Relaxed structures: ZrTiSiGe

One point defect at a time was put into ZrTiSiGe: Si vacancy (next to 2 Ge, 3 Ti and 4 Zr); Ti vacancy (7-fold site); Zr-on-Ti antisite (7-fold site). The perfect cell has 32 atoms. Its lattice was held, and the atoms relaxed.

ZrTiSiGe (Pm), relaxed in r2SCAN:
{"group": "Pm", "cell": {"a": 5.238, "b": 3.708, "c": 7.415, "beta": 110.65}, "sites": [["Ge", "1a", 0.623, 0, 0.2157], ["Ge", "1b", 0.9678, 0.5, 0.7989], ["Si", "1a", 0.6364, 0, 0.7007], ["Si", "1b", 0.9759, 0.5, 0.284], ["Ti", "1a", 0.0823, 0, 0.076], ["Ti", "1b", 0.511, 0.5, 0.4315], ["Zr", "1a", 0.0938, 0, 0.5663], ["Zr", "1b", 0.5158, 0.5, 0.927]]}

ZrTiSiGe (Pm), relaxed in PBEsol:
{"group": "Pm", "cell": {"a": 5.206, "b": 3.691, "c": 7.331, "beta": 110.54}, "sites": [["Ge", "1a", 0.6227, 0, 0.216], ["Ge", "1b", 0.9682, 0.5, 0.7993], ["Si", "1a", 0.6357, 0, 0.7003], ["Si", "1b", 0.9765, 0.5, 0.2839], ["Ti", "1a", 0.0832, 0, 0.0753], ["Ti", "1b", 0.5108, 0.5, 0.4313], ["Zr", "1a", 0.0939, 0, 0.5669], ["Zr", "1b", 0.5149, 0.5, 0.927]]}

A neutral Si vacancy (next to 2 Ge, 3 Ti and 4 Zr) in ZrTiSiGe (Pm), 32-atom cell, relaxed in r2SCAN:
31
Lattice="1.279 -3.7078 -7.304 -3.868 3.7078 -6.33 5.147 7.4156 -0.9741" pbc="T T T"
Ge 2.599 5.693 -13.127
Si -1.114 3.691 -11.82
Zr 1.518 3.726 -11.359
Zr 1.486 7.413 -11.329
Ti 4.337 5.506 -10.921
Ti -0.828 5.564 -9.966
Ti -0.814 1.909 -9.945
Si 1.755 1.854 -9.401
Si 1.75 5.57 -9.375
Si 1.751 9.261 -9.4
Ge 3.528 7.416 -9.319
Ge 3.482 3.708 -9.24
Ge -1.675 3.708 -8.246
Ti 0.96 -0.021 -7.762
Ti 0.939 3.708 -7.766
Ti 0.945 7.435 -7.751
Zr 3.708 1.856 -7.234
Zr 3.703 5.581 -7.242
Zr -1.48 1.831 -6.289
Zr -1.478 5.567 -6.276
Ge 1.184 1.851 -5.868
Ge 1.185 5.567 -5.86
Ge 1.314 -1.983 -5.825
Si 2.752 3.711 -5.485
Si 2.748 7.434 -5.487
Zr 0.236 -0.017 -4.071
Zr 0.221 3.712 -4.049
Ti 3.047 5.55 -3.636
Si 0.475 1.854 -2.123
Ge 2.207 3.704 -1.936
Ti 4.794 7.416 -1.492

A neutral Si vacancy (next to 2 Ge, 3 Ti and 4 Zr) in ZrTiSiGe (Pm), 32-atom cell, relaxed in PBEsol:
31
Lattice="1.2649 -3.6912 -7.2209 -3.8518 3.6912 -6.2625 5.1167 7.3825 -0.9584" pbc="T T T"
Ge 2.578 5.682 -12.977
Si -1.115 3.671 -11.689
Zr 1.501 3.715 -11.235
Zr 1.466 7.378 -11.198
Ti 4.304 5.49 -10.792
Ti -0.827 5.537 -9.855
Ti -0.817 1.89 -9.836
Si 1.731 1.845 -9.294
Si 1.729 5.547 -9.262
Si 1.733 9.219 -9.291
Ge 3.498 7.382 -9.202
Ge 3.45 3.692 -9.134
Ge -1.671 3.691 -8.163
Ti 0.944 -0.027 -7.667
Ti 0.919 3.692 -7.672
Ti 0.925 7.407 -7.654
Zr 3.688 1.847 -7.151
Zr 3.684 5.553 -7.154
Zr -1.469 1.828 -6.221
Zr -1.468 5.542 -6.215
Ge 1.308 -1.991 -5.759
Ge 1.17 1.841 -5.802
Ge 1.171 5.544 -5.793
Si 2.731 3.694 -5.416
Si 2.731 7.404 -5.421
Zr 0.234 -0.023 -4.032
Zr 0.196 3.696 -4.012
Ti 3.03 5.531 -3.59
Si 0.468 1.845 -2.104
Ge 2.189 3.689 -1.92
Ti 4.757 7.383 -1.472

A neutral Ti vacancy (7-fold site) in ZrTiSiGe (Pm), 32-atom cell, relaxed in r2SCAN:
31
Lattice="1.279 -3.7078 -7.304 -3.868 3.7078 -6.33 5.147 7.4156 -0.9741" pbc="T T T"
Ge 2.463 5.611 -13.239
Si -1.088 0.005 -11.791
Si -1.124 3.689 -11.792
Zr 1.527 3.705 -11.352
Zr 1.539 7.41 -11.324
Ti 4.304 5.584 -10.939
Ti -0.815 5.553 -9.97
Ti -0.818 1.858 -9.949
Si 1.773 1.876 -9.412
Si 1.775 5.537 -9.414
Si 1.741 9.308 -9.349
Ge 3.606 3.706 -9.232
Ge 3.502 7.43 -9.248
Ge -1.671 3.709 -8.265
Ti 0.983 0.002 -7.772
Ti 0.962 3.707 -7.802
Ti 0.988 7.415 -7.775
Zr 3.653 1.827 -7.238
Zr 3.65 5.586 -7.235
Zr -1.474 1.854 -6.266
Zr -1.472 5.566 -6.266
Ge 1.182 -1.906 -5.929
Ge 1.184 1.864 -5.86
Ge 1.183 5.553 -5.868
Si 2.793 3.704 -5.478
Si 2.753 7.435 -5.455
Zr 0.25 0.004 -4.061
Zr 0.266 3.713 -4.029
Ti 3.022 5.542 -3.657
Si 0.46 1.818 -2.039
Ge 2.228 3.693 -1.952

A neutral Ti vacancy (7-fold site) in ZrTiSiGe (Pm), 32-atom cell, relaxed in PBEsol:
31
Lattice="1.2649 -3.6912 -7.2209 -3.8518 3.6912 -6.2625 5.1167 7.3825 -0.9584" pbc="T T T"
Ge 2.429 5.601 -13.115
Si -1.086 0.008 -11.662
Si -1.127 3.667 -11.659
Zr 1.51 3.696 -11.231
Zr 1.52 7.384 -11.199
Ti 4.267 5.566 -10.816
Ti -0.814 5.529 -9.856
Ti -0.817 1.849 -9.839
Si 1.761 1.876 -9.305
Si 1.764 5.508 -9.305
Si 1.704 9.278 -9.222
Ge 3.618 3.69 -9.123
Ge 3.464 7.403 -9.142
Ge -1.664 3.693 -8.175
Ti 0.958 0.011 -7.681
Ti 0.945 3.69 -7.702
Ti 0.961 7.372 -7.682
Zr 3.628 1.815 -7.154
Zr 3.623 5.564 -7.15
Zr -1.46 1.845 -6.197
Zr -1.458 5.542 -6.198
Ge 1.163 -1.908 -5.887
Ge 1.174 1.854 -5.789
Ge 1.172 5.525 -5.796
Si 2.775 3.685 -5.413
Si 2.729 7.407 -5.392
Zr 0.243 -0.004 -4.02
Zr 0.258 3.689 -3.982
Ti 3.002 5.513 -3.612
Si 0.434 1.792 -1.994
Ge 2.201 3.67 -1.929

A neutral Zr-on-Ti antisite (7-fold site) in ZrTiSiGe (Pm), 32-atom cell, relaxed in r2SCAN:
32
Lattice="1.279 -3.7078 -7.304 -3.868 3.7078 -6.33 5.147 7.4156 -0.9741" pbc="T T T"
Ge 2.477 5.522 -13.127
Si -1.095 -0.002 -11.792
Si -1.098 3.718 -11.798
Zr 1.52 7.402 -11.364
Zr 1.508 3.694 -11.343
Ti 4.355 5.558 -10.928
Ti -0.795 1.853 -9.955
Ti -0.801 5.567 -9.962
Si 1.751 1.84 -9.397
Si 1.748 5.569 -9.402
Si 1.799 9.234 -9.445
Ge 3.409 3.707 -9.25
Ge 3.504 7.404 -9.249
Ge -1.637 3.709 -8.279
Ti 0.954 -0.007 -7.775
Ti 0.947 3.708 -7.777
Ti 0.956 7.422 -7.78
Zr 3.676 1.851 -7.239
Zr 3.676 5.564 -7.238
Zr -1.464 1.846 -6.266
Zr -1.465 5.57 -6.268
Ge 1.188 1.858 -5.871
Ge 1.189 5.567 -5.873
Ge 1.197 -1.823 -5.821
Si 2.764 3.71 -5.475
Si 2.777 7.405 -5.464
Zr 0.244 3.722 -4.06
Zr 0.245 0.014 -4.039
Ti 3.07 5.561 -3.631
Si 0.522 1.896 -2.136
Ge 2.229 3.72 -1.945
Zr 4.791 7.415 -1.45

A neutral Zr-on-Ti antisite (7-fold site) in ZrTiSiGe (Pm), 32-atom cell, relaxed in PBEsol:
32
Lattice="1.2649 -3.6912 -7.2209 -3.8518 3.6912 -6.2625 5.1167 7.3825 -0.9584" pbc="T T T"
Ge 2.449 5.497 -12.979
Si -1.097 -0.003 -11.659
Si -1.099 3.702 -11.664
Zr 1.49 3.677 -11.218
Zr 1.501 7.369 -11.239
Ti 4.32 5.531 -10.8
Ti -0.805 5.543 -9.85
Ti -0.8 1.844 -9.844
Si 1.728 1.83 -9.288
Si 1.726 5.544 -9.294
Si 1.776 9.193 -9.338
Ge 3.383 3.69 -9.145
Ge 3.478 7.371 -9.144
Ge -1.635 3.693 -8.188
Ti 0.937 -0.008 -7.679
Ti 0.93 3.692 -7.684
Ti 0.939 7.39 -7.687
Zr 3.653 1.844 -7.156
Zr 3.654 5.539 -7.156
Zr -1.459 1.838 -6.199
Zr -1.46 5.545 -6.199
Ge 1.182 -1.816 -5.755
Ge 1.173 1.85 -5.807
Ge 1.174 5.542 -5.809
Si 2.747 3.694 -5.409
Si 2.76 7.372 -5.398
Zr 0.241 0.015 -3.998
Zr 0.24 3.706 -4.019
Ti 3.05 5.537 -3.586
Si 0.513 1.888 -2.111
Ge 2.217 3.704 -1.923
Zr 4.759 7.382 -1.425
